Relaxed structures from a DFT study of interstitial As in MoSi2 (P6222)

They can include metastable forms and reference structures, such as a clean host or a free molecule. Learned potentials proposed many of the starting structures, and made any amorphous part.

A periodic cell (AsMo24Si48, charge -3, atomic moments summing to 1.6 μB), relaxed in r2SCAN:
73
Lattice="0 -7.9397 -6.5772 0 -7.9397 6.5772 -9.1679 0 -6.5772" pbc="T T T"
Si -8.048 -8.595 -10.937
Mo -8.073 -9.907 -8.774
Si -8.003 -4.612 -8.772
Si -5.768 -8.594 -8.749
Si -8.053 -7.257 -8.742
Mo -5.838 -5.966 -8.614
Si -3.557 -7.406 -8.536
Mo -4.682 -11.712 -6.776
Si -6.831 -13.184 -6.585
Si -6.915 -10.574 -6.59
Si -4.653 -9.228 -6.588
Si -6.899 -2.642 -6.562
Si -9.124 -14.592 -6.541
Mo -6.921 -7.958 -6.519
Mo -2.318 -7.96 -6.507
Si -4.641 -6.636 -6.497
Si -6.966 -5.244 -6.537
Mo -4.627 -3.951 -6.494
Mo -7.981 -13.882 -4.393
Si -7.982 -11.264 -4.384
Mo -5.764 -9.951 -4.383
Mo -1.157 -9.922 -4.371
Si -8.129 -8.556 -4.37
Si -3.505 -8.648 -4.408
Si -5.758 -7.309 -4.371
Si -1.1 -7.307 -4.405
Mo -8.119 -5.941 -4.409
Mo -3.434 -5.941 -4.416
Si -5.809 -4.599 -4.39
Si -1.163 -4.562 -4.385
Si -8.066 -3.32 -4.357
Si -3.407 -3.28 -4.389
Si -5.709 -15.197 -4.307
Si -5.671 -12.578 -4.342
Si -3.485 -11.323 -4.323
Mo -5.77 -1.992 -4.341
Mo -3.453 -13.895 -3.763
Si -3.281 -7.32 -2.389
Si -5.839 -8.699 -2.269
Mo -5.878 -5.894 -2.301
Mo -1.105 -5.934 -2.299
Si -3.503 -4.578 -2.304
Si -5.769 -11.279 -2.162
Si -1.171 -11.255 -2.192
Mo -8.061 -9.929 -2.196
Mo -3.507 -9.93 -2.221
Si -1.094 -8.627 -2.216
Si -8.09 -7.258 -2.166
Si -8.058 -4.64 -2.154
Si -5.877 -3.298 -2.246
Si -1.191 -3.257 -2.21
Mo -3.429 -1.96 -2.228
Mo -1.107 -13.869 -2.039
Si -3.385 -12.438 -1.957
Si -4.747 -7.321 -0.669
Si -2.114 -5.031 -0.351
Mo -2.257 -8.059 -0.142
Si -2.245 -10.582 -0.017
Si -0.024 -9.252 0.006
Mo -6.952 -8.004 0.041
Si -0.082 -6.686 0.019
Mo -0.035 -3.928 0.018
Si -2.354 -2.606 0.035
Si -0.043 -1.305 0.002
Si -2.27 -13.207 0.075
Mo -0.005 -11.872 0.055
Si -4.517 -9.413 0.141
As -3.843 -5.886 0.599
Mo -1.159 -9.888 2.201
Si -1.279 -7.217 2.205
Si -1.254 -4.668 2.242
Si -3.424 -8.51 2.27
Si -1.161 -8.551 4.39

A periodic cell (AsMo24Si48, charge -1), relaxed in r2SCAN:
73
Lattice="0 -7.9397 -6.5772 0 -7.9397 6.5772 -9.1679 0 -6.5772" pbc="T T T"
Si -8.56 -8.509 -10.466
Mo -8.051 -9.986 -8.686
Mo -5.706 -5.895 -8.682
Si -8.016 -4.545 -8.748
Si -5.734 -8.708 -8.618
Si -8.021 -7.171 -8.615
Si -9.11 -14.578 -6.693
Si -6.905 -13.354 -6.653
Si -6.845 -2.527 -6.654
Si -9.114 -1.27 -6.656
Mo -9.16 -11.979 -6.621
Si -6.869 -10.704 -6.574
Si -4.546 -9.251 -6.57
Mo -6.875 -7.94 -6.56
Mo -2.28 -7.931 -6.593
Si -4.549 -6.649 -6.604
Si -6.884 -5.178 -6.572
Mo -9.155 -3.931 -6.593
Mo -5.71 -9.968 -4.461
Si -8.049 -8.626 -4.476
Si -5.701 -7.256 -4.477
Si -1.215 -7.157 -4.473
Mo -8.043 -5.915 -4.458
Mo -3.415 -5.943 -4.474
Si -5.792 -12.645 -4.423
Si -8.028 -11.306 -4.425
Si -3.439 -11.285 -4.432
Mo -1.174 -9.941 -4.441
Si -3.434 -8.591 -4.42
Si -5.724 -4.576 -4.424
Si -1.158 -4.601 -4.394
Si -3.429 -3.34 -4.396
Si -7.962 -3.237 -4.426
Mo -8.124 -13.833 -4.217
Mo -5.632 -2.05 -4.216
Si -5.206 -15.299 -3.894
Si -5.539 -8.599 -2.453
Si -8.218 -7.287 -2.452
Mo -8.093 -9.957 -2.362
Mo -5.661 -5.925 -2.365
Mo -1.202 -13.892 -2.271
Mo -3.387 -9.933 -2.268
Si -3.387 -15.224 -2.168
Si -3.418 -12.541 -2.211
Si -1.168 -11.281 -2.213
Si -5.784 -11.243 -2.242
Si -1.205 -8.601 -2.164
Si -3.427 -7.246 -2.217
Mo -1.206 -5.961 -2.157
Si -7.971 -4.64 -2.241
Si -3.425 -4.627 -2.227
Si -5.741 -3.397 -2.173
Si -1.162 -3.318 -2.226
Mo -3.383 -1.983 -2.159
Mo -6.875 -7.939 -0.671
Si -4.642 -9.242 -0.115
Si -4.638 -6.672 -0.078
Si -2.275 -13.202 -0.04
Mo -4.59 -11.843 -0.043
Si -2.309 -10.62 -0.037
Si -0.034 -9.233 -0.025
Mo -2.304 -7.951 -0.012
Si -0.037 -6.63 0.01
Si -2.317 -5.255 -0.038
Mo -4.596 -4.011 -0.017
Si -2.268 -2.687 -0.039
As -6.881 -7.946 1.552
Mo -1.169 -9.939 2.107
Si -3.377 -8.721 2.11
Mo -3.414 -5.941 2.137
Si -1.145 -4.596 2.147
Si -1.151 -7.293 2.156
Si -1.16 -8.637 4.362

A periodic cell (AsMo24Si48, charge -2, atomic moments summing to 0.8 μB), relaxed in r2SCAN:
73
Lattice="0 -7.9397 -6.5772 0 -7.9397 6.5772 -9.1679 0 -6.5772" pbc="T T T"
Si -8.569 -8.512 -10.459
Mo -8.035 -9.988 -8.668
Mo -5.721 -5.893 -8.667
Si -8.014 -4.547 -8.748
Si -5.736 -8.709 -8.618
Si -8.018 -7.171 -8.617
Si -9.114 -14.576 -6.691
Si -9.116 -1.269 -6.657
Si -6.903 -13.354 -6.644
Mo -9.162 -11.981 -6.618
Si -6.864 -10.701 -6.571
Si -4.548 -9.246 -6.574
Mo -2.285 -7.919 -6.6
Si -4.553 -6.646 -6.603
Si -6.888 -5.182 -6.569
Mo -9.154 -3.935 -6.598
Si -6.847 -2.529 -6.645
Mo -6.874 -7.938 -6.548
Mo -5.702 -9.962 -4.461
Mo -1.187 -9.946 -4.469
Si -8.052 -8.621 -4.472
Si -5.698 -7.261 -4.472
Si -1.215 -7.161 -4.477
Mo -8.051 -5.919 -4.456
Mo -3.417 -5.943 -4.478
Si -5.787 -12.646 -4.416
Si -8.024 -11.306 -4.424
Si -3.435 -11.294 -4.433
Si -3.436 -8.592 -4.424
Si -5.728 -4.575 -4.424
Si -1.158 -4.599 -4.396
Si -3.429 -3.341 -4.397
Si -7.969 -3.236 -4.417
Mo -8.126 -13.821 -4.228
Mo -5.63 -2.061 -4.225
Si -5.196 -15.299 -3.885
Mo -8.095 -9.958 -2.359
Si -5.54 -8.6 -2.446
Si -8.218 -7.287 -2.444
Mo -5.66 -5.924 -2.361
Mo -1.203 -13.893 -2.269
Mo -3.385 -9.931 -2.267
Si -3.389 -15.216 -2.169
Si -3.427 -12.545 -2.223
Si -1.158 -11.276 -2.224
Si -5.788 -11.247 -2.238
Si -1.203 -8.608 -2.166
Si -3.426 -7.253 -2.218
Mo -1.203 -5.962 -2.156
Si -7.967 -4.637 -2.236
Si -3.423 -4.627 -2.227
Si -5.744 -3.396 -2.172
Si -1.164 -3.319 -2.226
Mo -3.387 -1.981 -2.158
Mo -6.875 -7.94 -0.653
Si -4.638 -9.243 -0.114
Si -4.635 -6.674 -0.079
Si -2.28 -13.198 -0.046
Mo -4.588 -11.839 -0.04
Si -2.304 -10.623 -0.042
Si -0.029 -9.236 -0.025
Mo -2.298 -7.961 -0.019
Si -0.035 -6.635 0.006
Si -2.311 -5.256 -0.044
Mo -4.597 -4.007 -0.022
Si -2.273 -2.686 -0.046
As -6.881 -7.946 1.563
Mo -1.167 -9.939 2.103
Si -3.376 -8.717 2.105
Mo -3.402 -5.939 2.111
Si -1.149 -4.587 2.147
Si -1.148 -7.292 2.153
Si -1.162 -8.63 4.362

A periodic cell (AsMo24Si48, charge -1), relaxed in r2SCAN:
73
Lattice="0 -7.9397 -6.5772 0 -7.9397 6.5772 -9.1679 0 -6.5772" pbc="T T T"
Si -8.029 -8.542 -10.903
Mo -8.063 -5.972 -10.349
Mo -8.016 -9.948 -8.8
Si -5.739 -8.583 -8.76
Si -8.132 -7.433 -8.553
Mo -5.677 -5.957 -8.632
Si -7.958 -4.515 -8.545
Si -6.753 -12.565 -7.249
Mo -4.583 -11.868 -6.571
Si -4.603 -9.271 -6.583
Mo -2.307 -7.986 -6.574
Si -4.543 -6.672 -6.557
Si -6.852 -2.684 -6.608
Si -6.959 -10.453 -6.451
Mo -6.879 -7.979 -6.521
Si -6.857 -5.285 -6.519
Mo -4.573 -3.962 -6.536
Si -9.159 -1.38 -6.547
As -7.723 -13.943 -5.983
Si -3.458 -11.274 -4.377
Mo -5.722 -9.931 -4.363
Mo -1.18 -9.945 -4.384
Si -8.085 -8.661 -4.407
Si -3.436 -8.605 -4.367
Si -5.681 -7.325 -4.413
Mo -8.037 -5.988 -4.428
Mo -3.392 -5.984 -4.416
Si -1.073 -4.704 -4.364
Si -5.743 -4.608 -4.4
Si -3.376 -3.361 -4.39
Si -7.999 -3.268 -4.434
Mo -5.753 -1.963 -4.399
Si -5.838 -15.22 -4.349
Si -5.803 -12.612 -4.318
Si -8.078 -11.351 -4.316
Si -1.094 -7.259 -4.342
Si -8.207 -4.612 -2.426
Mo -1.234 -13.917 -2.321
Si -8.006 -7.352 -2.33
Mo -5.669 -5.98 -2.31
Si -5.679 -3.232 -2.299
Si -3.507 -15.249 -2.216
Si -3.46 -12.603 -2.176
Si -5.738 -11.271 -2.187
Si -1.248 -11.245 -2.23
Mo -8.075 -9.957 -2.23
Mo -3.443 -9.953 -2.205
Si -5.649 -8.628 -2.249
Si -1.172 -8.613 -2.203
Si -3.454 -7.286 -2.167
Si -3.411 -4.65 -2.203
Si -1.175 -3.372 -2.193
Mo -3.452 -1.996 -2.212
Mo -1.241 -5.996 -2.047
Si -0.23 -14.854 -0.393
Mo -0.037 -11.867 -0.186
Mo -6.847 -8.113 -0.21
Si -2.26 -13.206 0.003
Si -2.306 -10.614 -0.009
Si -4.599 -9.28 -0.026
Si -0.08 -9.284 -0.03
Mo -2.33 -7.995 0.038
Si -4.686 -6.681 -0.002
Si -2.378 -5.281 0.02
Si -2.298 -2.678 -0.013
Si -0.058 -6.659 0.061
Mo -0.026 -3.966 0.06
Mo -1.162 -9.982 2.181
Si -3.526 -8.598 2.178
Si -1.169 -7.361 2.174
Mo -3.527 -5.975 2.163
Si -1.239 -4.616 2.154
Si -1.156 -8.67 4.351

A periodic cell (AsMo24Si48, charge -2, atomic moments summing to 0.8 μB), relaxed in r2SCAN:
73
Lattice="0 -7.9397 -6.5772 0 -7.9397 6.5772 -9.1679 0 -6.5772" pbc="T T T"
Si -7.977 -8.484 -10.889
Mo -8.001 -5.928 -10.346
Mo -7.985 -9.882 -8.813
Si -5.722 -8.527 -8.773
Mo -5.659 -5.902 -8.625
Si -7.941 -4.472 -8.551
Si -8.111 -7.38 -8.545
Si -6.645 -12.997 -6.92
Mo -4.589 -11.849 -6.575
Si -6.905 -10.534 -6.551
Si -4.599 -9.22 -6.591
Mo -2.33 -7.961 -6.577
Si -4.515 -6.62 -6.556
Si -6.799 -2.612 -6.61
Mo -6.87 -7.93 -6.514
Si -6.834 -5.238 -6.515
Si -9.067 -1.456 -6.436
As -8.41 -13.796 -5.984
Si -5.828 -15.13 -4.376
Si -3.456 -11.235 -4.373
Mo -5.71 -9.893 -4.383
Mo -1.168 -9.907 -4.362
Si -8.058 -8.625 -4.422
Si -3.436 -8.565 -4.38
Si -5.653 -7.281 -4.42
Mo -8.018 -5.908 -4.421
Mo -3.367 -5.917 -4.411
Si -5.72 -4.535 -4.402
Si -3.366 -3.299 -4.401
Si -7.972 -3.247 -4.401
Mo -5.726 -1.919 -4.392
Si -5.803 -12.584 -4.346
Si -8.034 -11.296 -4.336
Si -1.091 -7.226 -4.318
Si -1.057 -4.609 -4.35
Si -7.849 -7.282 -2.408
Mo -1.22 -13.86 -2.305
Si -1.256 -11.218 -2.258
Mo -5.658 -5.909 -2.324
Si -8.038 -4.551 -2.306
Si -3.485 -15.187 -2.198
Si -3.441 -12.555 -2.168
Si -5.725 -11.231 -2.207
Mo -8.054 -9.903 -2.233
Mo -3.454 -9.888 -2.211
Si -5.646 -8.599 -2.231
Si -1.154 -8.573 -2.186
Si -3.434 -7.236 -2.183
Si -3.388 -4.586 -2.213
Si -1.156 -3.314 -2.179
Si -5.745 -3.235 -2.221
Mo -3.45 -1.965 -2.212
Mo -1.222 -5.941 -2.053
Mo -0.068 -11.694 -0.215
Mo -6.814 -8.005 -0.165
Si -2.211 -13.148 -0.007
Mo -4.557 -11.847 0.038
Si -2.296 -10.545 -0.028
Si -4.58 -9.222 -0.011
Si -0.034 -9.204 -0.024
Mo -2.309 -7.935 0.044
Si -4.624 -6.661 0.002
Si -2.353 -5.224 0.022
Si -2.288 -2.617 -0.009
Si -0.034 -6.612 0.064
Mo -0.014 -3.922 0.067
Mo -1.145 -9.923 2.182
Si -3.516 -8.537 2.19
Si -1.149 -7.291 2.186
Mo -3.502 -5.916 2.162
Si -1.208 -4.577 2.17
Si -1.221 -8.668 4.289
Si -0.125 -7.312 5.924

A periodic cell (AsMo54Si108, charge -2, atomic moments summing to 0.8 μB), relaxed in r2SCAN:
163
Lattice="0 0 13.1544 13.7519 0 0 6.876 11.9095 0" pbc="T T T"
Si 9.161 1.303 0.004
Si 11.468 2.669 0.006
Mo 4.571 3.948 0.014
Mo 9.165 3.976 0.011
Si 16.04 5.23 0.009
Si 6.876 5.274 0.012
Si 11.459 5.269 0.006
Si 4.585 6.636 0.013
Si 13.754 6.641 0.007
Si 9.173 6.681 0.009
Mo 16.046 7.934 0.011
Mo 6.894 7.96 0.01
Si 13.744 9.24 0.007
Si 16.051 10.607 0.004
Mo 13.775 11.902 -0.001
As 9.159 11.899 1.604
Si 12.515 0.784 2.14
Si 12.695 11.129 2.142
Si 8.048 0.651 2.198
Mo 5.777 1.996 2.193
Mo 10.298 1.998 2.201
Si 3.366 3.259 2.194
Si 8.01 3.347 2.198
Si 12.59 3.345 2.225
Si 5.74 4.616 2.19
Si 10.328 4.63 2.197
Si 14.9 4.617 2.213
Mo 3.437 5.938 2.199
Mo 8.021 5.97 2.197
Mo 12.607 5.954 2.205
Si 5.719 7.295 2.189
Si 10.312 7.29 2.214
Si 14.884 7.278 2.199
Si 8.093 8.649 2.195
Si 12.624 8.563 2.227
Si 17.2 8.561 2.197
Mo 14.91 9.911 2.202
Mo 19.425 9.908 2.191
Si 17.163 11.259 2.197
Mo 14.789 2.065 2.406
Mo 10.424 9.841 2.404
Si 3.989 0.553 2.731
Si 7.454 11.361 2.744
Si 10.283 0.666 4.41
Mo 8.025 1.992 4.391
Si 5.763 3.341 4.412
Si 10.331 3.328 4.402
Si 14.912 3.394 4.449
Si 3.431 4.633 4.394
Si 8.005 4.627 4.393
Si 12.568 4.622 4.409
Mo 10.312 5.938 4.396
Mo 5.73 5.956 4.381
Mo 14.899 5.97 4.397
Si 8.033 7.277 4.394
Si 12.644 7.286 4.409
Si 17.209 7.283 4.392
Si 5.7 8.567 4.41
Si 14.883 8.581 4.403
Mo 17.189 9.918 4.392
Si 14.93 11.245 4.411
Si 5.813 0.655 4.459
Mo 3.472 2.05 4.508
Mo 12.539 1.984 4.464
Si 10.299 8.514 4.45
Mo 8 9.851 4.508
Mo 12.675 9.929 4.465
Si 19.394 11.254 4.459
Si 1.145 0.778 4.582
Si 10.32 11.136 4.579
Mo 2.298 0.005 6.626
Mo 6.911 0.003 6.614
Si 4.625 1.295 6.601
Si 9.166 1.302 6.597
Si 13.694 1.305 6.631
Si 2.288 2.715 6.624
Si 6.895 2.685 6.593
Si 11.431 2.687 6.604
Mo 4.595 4.008 6.601
Mo 9.164 3.975 6.584
Mo 13.743 3.999 6.594
Si 6.875 5.282 6.592
Si 11.458 5.279 6.598
Si 16.049 5.297 6.594
Si 4.587 6.629 6.592
Si 9.165 6.612 6.593
Si 13.757 6.633 6.598
Mo 6.868 7.903 6.601
Mo 11.472 7.91 6.594
Mo 16.05 7.935 6.584
Si 9.177 9.195 6.623
Si 13.781 9.222 6.605
Si 18.318 9.223 6.593
Si 6.838 10.613 6.598
Si 11.517 10.608 6.632
Si 16.047 10.608 6.598
Mo 18.302 11.907 6.613
Si 3.48 0.685 8.725
Mo 5.774 1.987 8.743
Mo 14.865 2.02 8.737
Mo 10.346 9.886 8.737
Mo 19.438 9.922 8.743
Si 7.982 11.225 8.722
Si 12.585 0.643 8.784
Si 8.053 0.658 8.783
Mo 10.297 1.996 8.782
Si 8.009 3.325 8.783
Si 12.571 3.336 8.778
Si 3.426 3.364 8.764
Si 5.765 4.623 8.784
Si 10.325 4.624 8.788
Si 14.91 4.633 8.788
Mo 8.03 5.94 8.79
Mo 12.608 5.954 8.791
Mo 17.185 5.969 8.791
Si 5.696 7.286 8.784
Si 10.303 7.275 8.788
Si 14.889 7.285 8.788
Si 8.038 8.543 8.763
Si 12.642 8.572 8.777
Si 17.205 8.583 8.783
Mo 14.914 9.912 8.782
Si 17.16 11.25 8.784
Si 12.628 11.264 8.785
Si 0.955 0.651 10.749
Si 10.505 11.254 10.748
Mo 3.502 2.033 10.841
Mo 7.96 9.875 10.838
Mo 12.558 2 10.943
Si 5.725 8.587 10.95
Mo 12.659 9.909 10.944
Si 5.76 0.679 10.962
Si 10.285 0.655 10.966
Mo 8.027 1.991 10.973
Si 5.735 3.32 10.952
Si 10.322 3.332 10.974
Si 14.946 3.313 10.963
Si 3.426 4.613 10.97
Si 8 4.623 10.98
Si 12.584 4.619 10.976
Mo 5.728 5.954 10.983
Mo 10.317 5.956 10.982
Mo 14.898 5.952 10.981
Si 8.036 7.296 10.97
Si 12.63 7.289 10.975
Si 17.212 7.285 10.98
Si 10.267 8.594 10.962
Si 14.891 8.576 10.975
Mo 17.188 9.916 10.975
Si 19.453 11.23 10.963
Si 14.927 11.255 10.966
Mo 2.293 -0.001 12.526
Si 4.539 1.274 13.108
Si 13.799 1.306 13.083
Si 2.271 2.545 13.135
Si 6.868 2.67 13.146
Mo 13.752 3.949 13.14
Mo 11.458 7.96 13.142
Si 18.343 9.237 13.143
Si 9.19 9.362 13.134
Si 6.922 10.633 13.107
Si 11.411 10.604 13.086
Mo 11.436 0.012 13.151

A periodic cell (AsMo54Si108, charge -1), relaxed in r2SCAN:
163
Lattice="0 0 13.1544 13.7519 0 0 6.876 11.9095 0" pbc="T T T"
Si 9.164 1.303 0.002
Si 11.47 2.669 0.006
Mo 4.569 3.946 0.017
Mo 9.167 3.973 0.011
Si 16.04 5.225 0.008
Si 6.876 5.27 0.013
Si 11.46 5.265 0.004
Si 4.586 6.639 0.013
Si 13.754 6.642 0.004
Si 9.174 6.683 0.008
Mo 16.046 7.934 0.011
Mo 6.893 7.962 0.018
Si 13.744 9.239 0.006
Si 16.049 10.605 0.002
As 9.166 11.9 1.597
Si 12.516 0.781 2.142
Si 12.696 11.13 2.145
Si 8.053 0.65 2.198
Mo 5.781 1.996 2.188
Mo 10.301 1.996 2.201
Si 3.367 3.257 2.191
Si 8.012 3.344 2.197
Si 12.586 3.344 2.228
Si 5.743 4.618 2.19
Si 10.331 4.631 2.196
Si 14.902 4.618 2.213
Mo 3.439 5.939 2.197
Mo 8.024 5.969 2.197
Mo 12.608 5.953 2.196
Si 5.721 7.29 2.191
Si 10.313 7.289 2.213
Si 14.883 7.277 2.196
Si 12.629 8.564 2.228
Si 17.201 8.563 2.197
Si 8.097 8.651 2.192
Mo 14.914 9.912 2.201
Mo 19.432 9.912 2.188
Si 17.162 11.257 2.198
Mo 14.791 2.063 2.401
Mo 10.427 9.843 2.402
Si 3.991 0.559 2.727
Si 7.463 11.355 2.735
Si 10.283 0.666 4.41
Mo 8.023 1.986 4.392
Si 5.765 3.338 4.413
Si 10.329 3.327 4.401
Si 14.911 3.392 4.447
Si 3.43 4.632 4.392
Si 8.005 4.627 4.392
Si 12.568 4.624 4.409
Mo 10.313 5.937 4.396
Mo 5.731 5.954 4.38
Mo 14.901 5.969 4.396
Si 8.032 7.276 4.392
Si 12.646 7.283 4.408
Si 17.209 7.281 4.392
Si 10.303 8.515 4.448
Si 5.697 8.569 4.413
Si 14.885 8.581 4.401
Mo 17.191 9.921 4.393
Si 14.931 11.242 4.41
Si 5.813 0.653 4.458
Mo 3.468 2.046 4.508
Mo 12.538 1.981 4.465
Mo 7.994 9.861 4.508
Mo 12.676 9.926 4.465
Si 19.399 11.253 4.46
Si 1.137 0.771 4.579
Si 10.327 11.139 4.577
Mo 6.911 0.001 6.612
Si 4.625 1.297 6.602
Si 9.166 1.3 6.597
Si 13.694 1.305 6.629
Si 2.287 2.719 6.623
Si 6.896 2.687 6.595
Si 11.432 2.69 6.602
Mo 4.594 4.004 6.602
Mo 9.163 3.973 6.584
Mo 13.744 3.997 6.592
Si 6.875 5.279 6.59
Si 11.456 5.275 6.597
Si 16.049 5.295 6.592
Si 4.587 6.628 6.59
Si 9.165 6.612 6.593
Si 13.758 6.632 6.597
Mo 6.868 7.903 6.602
Mo 11.47 7.91 6.592
Mo 16.051 7.934 6.584
Si 9.175 9.189 6.623
Si 13.782 9.217 6.602
Si 18.318 9.221 6.595
Si 6.837 10.61 6.602
Si 11.52 10.602 6.629
Si 16.048 10.607 6.597
Mo 9.169 11.908 6.623
Mo 18.303 11.906 6.612
Si 3.482 0.685 8.724
Mo 5.775 1.987 8.743
Mo 14.866 2.016 8.732
Mo 10.348 9.892 8.732
Mo 19.44 9.921 8.743
Si 7.98 11.223 8.723
Si 12.586 0.644 8.783
Si 8.055 0.659 8.782
Mo 10.3 1.995 8.778
Si 8.009 3.323 8.784
Si 12.57 3.335 8.775
Si 3.426 3.364 8.764
Si 5.766 4.625 8.783
Si 10.326 4.624 8.789
Si 14.91 4.635 8.788
Mo 8.028 5.938 8.79
Mo 12.607 5.954 8.788
Mo 17.186 5.97 8.789
Si 5.696 7.283 8.783
Si 10.304 7.273 8.788
Si 14.888 7.284 8.789
Si 8.037 8.544 8.764
Si 12.644 8.573 8.775
Si 17.205 8.584 8.784
Mo 14.915 9.913 8.778
Si 17.16 11.249 8.782
Si 12.629 11.264 8.783
Si 0.957 0.655 10.745
Si 10.504 11.252 10.746
Mo 3.5 2.038 10.838
Mo 7.962 9.871 10.838
Mo 12.555 1.999 10.941
Si 5.736 3.32 10.95
Si 5.726 8.588 10.95
Mo 12.658 9.909 10.941
Si 5.758 0.679 10.961
Si 10.284 0.655 10.963
Mo 8.026 1.989 10.973
Si 10.322 3.33 10.973
Si 14.946 3.313 10.962
Si 3.426 4.614 10.969
Si 8 4.624 10.98
Si 12.585 4.62 10.973
Mo 5.731 5.954 10.983
Mo 10.316 5.957 10.98
Mo 14.897 5.951 10.98
Si 8.036 7.295 10.97
Si 12.629 7.288 10.974
Si 17.213 7.283 10.98
Si 10.268 8.595 10.963
Si 14.891 8.578 10.973
Mo 17.188 9.919 10.973
Si 19.455 11.228 10.961
Si 14.928 11.253 10.963
Mo 2.292 0 12.516
Si 4.538 1.275 13.104
Si 13.8 1.305 13.082
Si 2.272 2.546 13.132
Si 6.868 2.672 13.142
Mo 13.755 3.946 13.145
Mo 11.459 7.961 13.145
Si 18.345 9.236 13.142
Si 9.19 9.362 13.133
Si 6.922 10.633 13.104
Si 11.414 10.604 13.083
Mo 11.437 0.008 13.15
Mo 13.775 11.9 13.151

A periodic cell (AsMo24Si48, charge -1), relaxed in r2SCAN:
73
Lattice="0 -7.9397 -6.5772 0 -7.9397 6.5772 -9.1679 0 -6.5772" pbc="T T T"
Si -8.021 -8.548 -10.947
Si -5.713 -8.543 -8.798
Si -8.037 -7.241 -8.767
Mo -5.73 -5.916 -8.773
Si -7.998 -4.588 -8.775
Mo -7.992 -9.863 -8.74
Si -6.894 -13.152 -6.589
Mo -4.641 -11.82 -6.612
Si -6.884 -10.569 -6.59
Si -9.159 -9.175 -6.585
Si -4.681 -9.129 -6.551
Mo -6.882 -7.871 -6.555
Si -9.159 -6.56 -6.601
Si -4.567 -6.579 -6.593
Si -6.875 -5.222 -6.587
Mo -9.029 -3.961 -6.609
Si -6.889 -2.64 -6.6
Si -9.146 -14.515 -6.549
Si -9.161 -1.231 -6.539
Mo -2.231 -7.768 -6.368
Si -3.407 -3.334 -4.505
Mo -5.807 -1.915 -4.454
Si -5.732 -15.167 -4.378
Mo -7.996 -13.828 -4.378
Si -5.787 -12.536 -4.397
Si -8.026 -11.203 -4.387
Mo -5.761 -9.872 -4.374
Si -8.074 -8.53 -4.372
Si -5.707 -7.238 -4.382
Mo -8.009 -5.92 -4.364
Mo -3.488 -5.892 -4.382
Si -5.75 -4.566 -4.403
Si -1.164 -4.592 -4.411
Si -7.999 -3.218 -4.408
Mo -1.097 -9.847 -4.264
Si -3.454 -8.557 -4.33
Si -1.064 -7.246 -4.333
Si -3.688 -11.188 -4.16
Mo -3.515 -1.988 -2.551
Mo -1.158 -5.954 -2.267
Si -3.459 -4.541 -2.301
Si -5.792 -3.261 -2.253
Si -1.151 -3.322 -2.275
Si -3.454 -15.227 -2.208
Mo -1.145 -13.893 -2.163
Si -3.416 -12.569 -2.164
Si -5.79 -11.216 -2.176
Si -1.182 -11.2 -2.153
Mo -8.041 -9.863 -2.203
Si -5.749 -8.529 -2.187
Si -1.102 -8.543 -2.176
Si -8.068 -7.252 -2.17
Si -3.503 -7.247 -2.222
Mo -5.767 -5.905 -2.196
Si -7.98 -4.559 -2.187
Mo -3.479 -9.871 -2.141
As -2.483 -2.078 -0.481
Si -2.54 -5.515 -0.304
Si -2.295 -13.145 0.012
Mo -4.583 -11.874 -0.023
Mo -0.008 -11.872 -0.011
Si -2.281 -10.583 -0.014
Si -4.633 -9.19 -0.021
Mo -6.891 -7.866 -0.01
Mo -2.293 -7.907 -0.032
Si -4.668 -6.614 0.008
Si -2.197 -3.747 0.871
Mo -1.128 -9.887 2.133
Si -3.517 -8.486 2.092
Si -1.152 -7.236 2.165
Mo -3.446 -5.898 2.194
Si -0.905 -4.628 2.423
Si -1.179 -8.527 4.351

A periodic cell (AsMo24Si48, charge -1), relaxed in r2SCAN:
73
Lattice="0 -7.9397 -6.5772 0 -7.9397 6.5772 -9.1679 0 -6.5772" pbc="T T T"
Si -8.049 -8.559 -10.949
Mo -8.313 -5.811 -10.612
Mo -8.033 -9.94 -8.754
Si -5.754 -8.663 -8.655
Si -8.105 -7.305 -8.7
Mo -5.711 -5.919 -8.684
Si -8.014 -4.509 -8.654
Si -6.804 -12.847 -6.954
Si -9.151 -14.607 -6.584
Mo -9.149 -11.942 -6.584
Mo -4.583 -11.862 -6.551
Si -4.567 -9.245 -6.556
Mo -6.885 -7.941 -6.551
Mo -2.3 -7.946 -6.574
Si -4.561 -6.649 -6.582
Mo -4.591 -3.957 -6.556
Si -6.889 -2.729 -6.631
Si -6.889 -10.526 -6.518
Si -6.901 -5.277 -6.548
As -6.735 -14.475 -5.498
Si -8.042 -11.287 -4.361
Si -3.395 -11.264 -4.391
Mo -5.715 -9.894 -4.389
Mo -1.143 -9.934 -4.387
Si -8.064 -8.608 -4.388
Si -3.444 -8.593 -4.388
Si -5.71 -7.289 -4.422
Si -1.172 -7.276 -4.376
Mo -8.035 -5.962 -4.399
Mo -3.44 -5.96 -4.422
Si -5.762 -4.597 -4.395
Si -8.012 -3.282 -4.409
Si -3.437 -3.332 -4.378
Mo -5.757 -1.946 -4.385
Si -5.772 -12.47 -4.264
Si -1.238 -4.604 -4.327
Si -5.361 -15.329 -4.025
Mo -8.124 -9.967 -2.272
Si -5.576 -8.608 -2.314
Si -8.096 -7.328 -2.251
Mo -5.68 -5.953 -2.283
Si -8.101 -4.617 -2.311
Si -3.445 -15.231 -2.181
Mo -1.166 -13.912 -2.212
Si -3.416 -12.565 -2.184
Si -1.18 -11.269 -2.18
Si -5.751 -11.216 -2.168
Mo -3.39 -9.956 -2.231
Si -1.125 -8.609 -2.201
Si -3.406 -7.294 -2.22
Si -3.426 -4.638 -2.181
Si -5.741 -3.307 -2.224
Si -1.189 -3.321 -2.187
Mo -3.467 -1.977 -2.196
Mo -1.262 -5.979 -2.087
Mo -6.855 -8.274 -0.365
Si -4.512 -6.735 -0.115
Si -2.288 -13.217 0.002
Si -2.301 -10.624 -0.006
Si -4.586 -9.274 -0.048
Si -0.025 -9.251 -0.004
Mo -2.273 -7.994 0.005
Si -0.023 -6.653 0.016
Si -2.326 -5.244 0.021
Mo -0.022 -3.97 0.039
Si -2.296 -2.661 -0.011
Si -0.022 -1.322 -0.007
Si -3.392 -8.663 2.134
Mo -1.186 -9.933 2.16
Si -1.144 -7.304 2.184
Mo -3.397 -5.96 2.184
Si -1.173 -4.624 2.202
Si -1.147 -8.613 4.386
